Crystal record: Hg3P2 (Ia-3)

This crystal was modelled from Zn3P2 (Ia-3) by replacing Zn by Hg.

We optimised the atoms and lattice with plane-wave r2SCAN in our DFT code, keeping the symmetry. For comparison we relaxed it with PBEsol (our DFT code) and the machine-learned potential MACE-MPA-0.

Computing times, on virtual CPUs of a shared Intel Xeon (Granite Rapids) server
Method | k-points | One run
r2SCAN (our DFT code) | 4×4×4 | 3.4 min on 6 CPUs
r2SCAN (VASP) | 4×4×4 | not given
PBEsol (our DFT code) | 4×4×4 | 2.8 min on 4 CPUs
r2SCAN+D4+SOC (our DFT code) | 4×4×4 | 8 min on 16 CPUs
HSE06 (our DFT code) | 3×3×3 | 4.4 min on 16 CPUs
MACE-MPA-0 | n/a | under 1 s on 1 CPU
One run is the wall time to compute the 40-atom cell from scratch, at fixed geometry with those k-points, plus any analysis of its bands, orbitals and charges, which differs between methods.

A machine-learned potential finds that this structure, once disturbed, distorts and gains at least 43 meV per atom. The formation energy's elemental references include orthorhombic P. The density of states is a broadened average over interpolated bands, and can be 20% or more from the value at the Fermi level itself.

The crystal is cubic, Ia-3 (No. 206), with a = 12.545 Å. Its sites are P 8a (0, 0, 0), 24d (0, 1/4, 0.2536); Hg 48e (0.1010, 0.3372, 0.1053).

At 0 K, MACE-MPA-0 finds a vibration that is very soft or unstable. In r2SCAN it is unstable against its elements.

Property | Method and value
Formation energy (eV/atom) | r2SCAN gives 0.204, PBEsol gives 0.188, MACE-MPA-0 gives 0.253
Volume per atom (Å³) | r2SCAN gives 24.68, PBEsol gives 23.83, MACE-MPA-0 gives 25.43
Bulk modulus (GPa) | MACE-MPA-0 gives 35
Density of states within 0.4 eV of E_F (states/eV per atom) | r2SCAN gives 0.11, PBEsol gives 0.15

It has no band gap in r2SCAN.